SrCo3Ni2As3 (Cmcm)

The starting structure is that of LaCo5P3 (Cmcm), with the Co on one of its sites replaced by Ni, La replaced by Sr, and P replaced by As.

VASP relaxed the atoms and the lattice in PBE, with PBE PAW potentials (Co, Ni_pv, As, Sr_sv), a 520 eV cutoff, Gaussian smearing of 0.1 eV and 8×8×2 k-points along the computed cell's own vectors. The spins are collinear and spin–orbit coupling is left out, so no moment has an orbital part. An atom's moment is the part within a sphere round it, so the atoms' moments needn't add up to the cell's.

Computing times, on virtual CPUs of a shared server
Method | k-points | Work | Runs | Total CPU time
PBE (VASP) | 8×8×2 | 1 cell of 18 atoms, relaxed | 4 | 9 h
A total includes any relaxation, mostly from another method's geometry, and further runs for band edges, spin states, other properties or references, whose cells and meshes can differ.

The PBE formation energy is against the pure elements, each relaxed by the same method, and has no fitted corrections. In a test on known compounds, such values lay typically 0.05 eV per atom from measured enthalpies, and over 0.18 in one case of ten. It doesn't show whether the crystal is stable against other compounds.

Net spin moment of the 18-atom cell: PBE gives 0.01 μB
Formation energy: PBE gives −0.444 eV/atom
Volume: PBE gives 14.96 Å³ per atom

In PBE the state given has no atom with a moment of 0.1 μB or more, and no gap or one of under 0.1 eV. Its spins started with sizes of 2.5 μB on Co and 1.5 μB on Ni. The crystal was first relaxed from a start with parallel spins, and two other patterns of signs were then tried at that geometry. Both ended with much the same moments as the first. An order that wasn't tried may lie lower. The relaxation kept the symmetry of the atoms and their starting spins. Any distortions of under 0.02 Å were then averaged out.

The crystal is orthorhombic (Cmcm). Its 18-atom cell in POSCAR format:
SrCo3Ni2As3
1.0
1.8523 -6.0798 0
1.8523 6.0798 0
0 0 11.9577
Co Ni As Sr
6 4 6 2
Direct
0.6938 0.3062 0.4339
0.3062 0.6938 0.5661
0.3062 0.6938 0.9339
0.6938 0.3062 0.0661
0.5 0.5 0.5
0.5 0.5 0
0.0514 0.9486 0.1438
0.0514 0.9486 0.3562
0.9486 0.0514 0.6438
0.9486 0.0514 0.8562
0.6171 0.3829 0.25
0.3829 0.6171 0.75
0.1215 0.8785 0.5398
0.8785 0.1215 0.4602
0.8785 0.1215 0.0398
0.1215 0.8785 0.9602
0.3406 0.6594 0.25
0.6594 0.3406 0.75

Spin moments in μB, in the same order of atoms:
PBE: 0.00 0.00 0.00 0.00 0.00 0.00 0.00 0.00 0.00 0.00 0.00 0.00 0.00 0.00 0.00 0.00 0.00 0.00